Crystal record: OsOSe (R3)

OsOSe was derived from OsOS (R3; itself made from OsO2 by substitution) by replacing S by Se.

Method
VASP relaxed the cell in PBEsol, with PBE PAW potentials (O, Se, Os), a 520 eV cutoff, Gaussian smearing of 0.02 eV. That geometry also served for the hybrid PBE0@PBE (GPAW). A copy was also relaxed with the machine-learned potential MACE-MPA-0.

Computing times, on virtual CPUs of a shared server
Method | k-points | One run
PBEsol (VASP) | 5×5×5 | not given
PBE0@PBE (GPAW) | 3×3×3 | 2.1 min on 4 CPUs
MACE-MPA-0 | n/a | under 1 s on 1 CPU
One run is the wall time to compute the 12-atom cell from scratch, at fixed geometry with those k-points, plus any analysis of its bands, orbitals and charges, which differs between methods.

The PBE0@PBE k-mesh misses a band edge, which was reached by a step of 0.09 eV along the PBEsol bands. Spin-orbit coupling is left out of the properties listed below, though the crystal holds Os.

Properties
Property | Method and value
Band gap (eV) | PBEsol gives 0.87, PBE0@PBE gives 2.53
Formation energy (eV/atom) | PBEsol gives −0.281, MACE-MPA-0 gives −0.199
Volume per atom (Å³) | PBEsol gives 13.30, MACE-MPA-0 gives 14.32
Harmonic-mean electron mass (m_e) | PBEsol gives 0.667

In PBEsol the gap is indirect; the valence edge is mainly Os d; the conduction edge is mainly Os d and Se p.

Stability
At 0 K, MACE-MPA-0 finds it unstable against strain.

Structure
The crystal is trigonal (R3). Its primitive cell in POSCAR format:
OsOSe
1.0
3.8269 2.2095 3.1467
-3.8269 2.2095 3.1467
0 -4.4189 3.1467
O Se Os
4 4 4
Direct
0.8827 0.8827 0.8827
0.6107 0.885 0.4014
0.885 0.4014 0.6107
0.4014 0.6107 0.885
0.3848 0.1107 0.6168
0.1107 0.6168 0.3848
0.6168 0.3848 0.1107
0.1093 0.1093 0.1093
0.5104 0.5104 0.5104
0.0025 0.5092 0.9764
0.5092 0.9764 0.0025
0.9764 0.0025 0.5092